Computed properties of NiRhAl4 (P3m1)

This crystal was modelled from NiCuAl4 (P3m1; itself made from Al by substitution) by replacing Cu by Rh.

VASP relaxed the cell in r2SCAN, with PBE PAW potentials (Al, Ni, Rh_pv), a 500 eV cutoff, Gaussian smearing of 0.1 eV. A copy was also relaxed with the machine-learned potential PET-OMat-S.

Computing times, on virtual CPUs of a shared Intel Xeon server
Method | k-points | One run
r2SCAN (VASP) | 15×15×3 | not given
MS-B86bl (VASP) | 15×15×3 | not given
SCAN (GPAW) | 15×15×3 | 5.5 min on 6 CPUs
PET-OMat-S | n/a | under 1 s on 1 CPU
One run is the wall time to compute the 6-atom cell from scratch, at fixed geometry with those k-points, plus any analysis of its bands, orbitals and charges, which differs between methods.

In a related crystal, the density of states at E_F still moved on a denser k-mesh. The properties listed below are for a state with no moment on Ni. Optical values are for the mean permittivity over polarisations, from direct transitions, broadened by 0.1 eV or more, and lack excitons, local fields and phonons. They have a k-mesh of their own (24×24×6), which can leave them a few per cent off. Free electrons have Gaussian fillings of 0.2 eV here, and an assumed damping of 0.1 eV. In tests on known metals, the reflectance of orange or red light was typically 5 points off, but up to 30 in coloured ones such as copper and gold. In tests on known crystals, the index and extinction at 193 nm were typically 0.1 off, and at times 0.6. The density of states is a broadened average over interpolated bands, and can be 20% or more from the value at the Fermi level itself.

The crystal is trigonal, P3m1 (No. 156), with a = 2.820 Å, c = 12.250 Å. Its sites are Al 1a (0, 0, 0.9762), 1b (1/3, 2/3, 0.1641), 1c (2/3, 1/3, 0.3507), 1b (1/3, 2/3, 0.6725); Ni 1c (2/3, 1/3, 0.8269); Rh 1a (0, 0, 0.5097).

Formation energy (eV/atom): r2SCAN gives −0.409, PET-OMat-S gives −0.396
Volume per atom (Å³): r2SCAN gives 14.06, PET-OMat-S gives 14.44
Reflectance at 589 nm (%): r2SCAN gives 70.5
Refractive index at 589 nm: r2SCAN gives 2.07
Extinction coefficient at 193 nm: r2SCAN gives 2.15
Bulk modulus (GPa): PET-OMat-S gives 117
Density of states at E_F (states/eV per atom): r2SCAN gives 0.40

It has no band gap in r2SCAN, and the states at the Fermi level are mainly Rh d and Ni d. RPA@r2SCAN in the program VASP has no result, as it didn't converge within the allowed steps.

At 0 K, PET-OMat-S finds no imaginary vibration in a supercell of 24 atoms.